Computed properties of TiWV2Ge2 (P4mm)

This crystal was modelled from TaVGe (P4/nmm) by replacing 50% of the Ta by W in an ordered pattern, then replacing Ta by Ti.

Method
The geometry is from r2SCAN (our DFT code, 500 eV cutoff) under symmetry constraints. Single-point runs followed with RPA@r2SCAN (VASP). Values from the hybrid HSE06 (our DFT code) and the machine-learned potential PET-MAD-S 1.6 follow a separate relaxation.

Computing times, on virtual CPUs of a shared AMD EPYC server
Method | k-points | One run
r2SCAN (our DFT code) | 10×10×5 | 62 s on 1 CPU
SCAN (VASP) | 10×10×5 | not given
OFR2 (VASP) | 10×10×5 | not given
HSE06 (our DFT code) | 8×8×4 | 1.9 min on 2 CPUs
RPA@r2SCAN (VASP) | n/a | not given
PET-MAD-S 1.6 | n/a | under 1 s on 1 CPU
PBEsol+DMFT (w2dynamics) | 14×14×8 | not given
One run is the wall time to compute the 6-atom cell from scratch, at fixed geometry with those k-points, plus any analysis of its bands, orbitals and charges, which differs between methods. The RPA's time for a cell covers about twenty starts of its program, on the primitive cell and several k-meshes, which count as one run. DMFT's k-points and times are for primitive cells, which can have fewer atoms, and one run covers its bands and all the iterations of its loop.

The RPA's numerical error is about 5 meV per atom in a crystal with a clear gap and 15 in one without, or at times three times that, so it doesn't resolve smaller differences. HSE06 tends to make a metal's bands too wide and its moments too large, so a GGA is often nearer to measurement. The density of states is a broadened average over interpolated bands, and can be 20% or more from the value at the Fermi level itself.

Properties
Property | Method and value
Formation energy (eV/atom) | r2SCAN gives −0.348, HSE06 gives −0.409, RPA@r2SCAN gives −0.325, PET-MAD-S 1.6 gives −0.359
Volume per atom (Å³) | r2SCAN gives 14.61, HSE06 gives 14.46, PET-MAD-S 1.6 gives 14.60
Density of states at E_F (states/eV per atom) | r2SCAN gives 0.57, HSE06 gives 0.45
Highest phonon at Γ (cm⁻¹) | r2SCAN gives 330, HSE06 gives 340, PET-MAD-S 1.6 gives 330

It has no band gap in r2SCAN, and the states at the Fermi level are mainly V d, Ti d and W d. It has none in HSE06 either. Dynamical mean-field theory (PBEsol+DMFT in w2dynamics; U = 3.7 eV and J = 0.57 eV on Ti d; U = 4.9 eV and J = 0.64 eV on V d) describes the paramagnet at 600 K. Such results depend on U and J. The paramagnet is a Fermi liquid. It has a mass enhancement of 1.2 and no large unscreened d moment.

Stability
At 0 K, r2SCAN finds no imaginary vibration at the zone centre, though PBEsol in our DFT code finds it unstable against strain.

Structure
The crystal is tetragonal, P4mm (No. 99), with a = 3.539 Å, c = 6.995 Å. Its sites are V 2c (0, 1/2, 0.999); Ge 1b (1/2, 1/2, 0.735), 1a (0, 0, 0.263); W 1b (1/2, 1/2, 0.364); Ti 1a (0, 0, 0.639).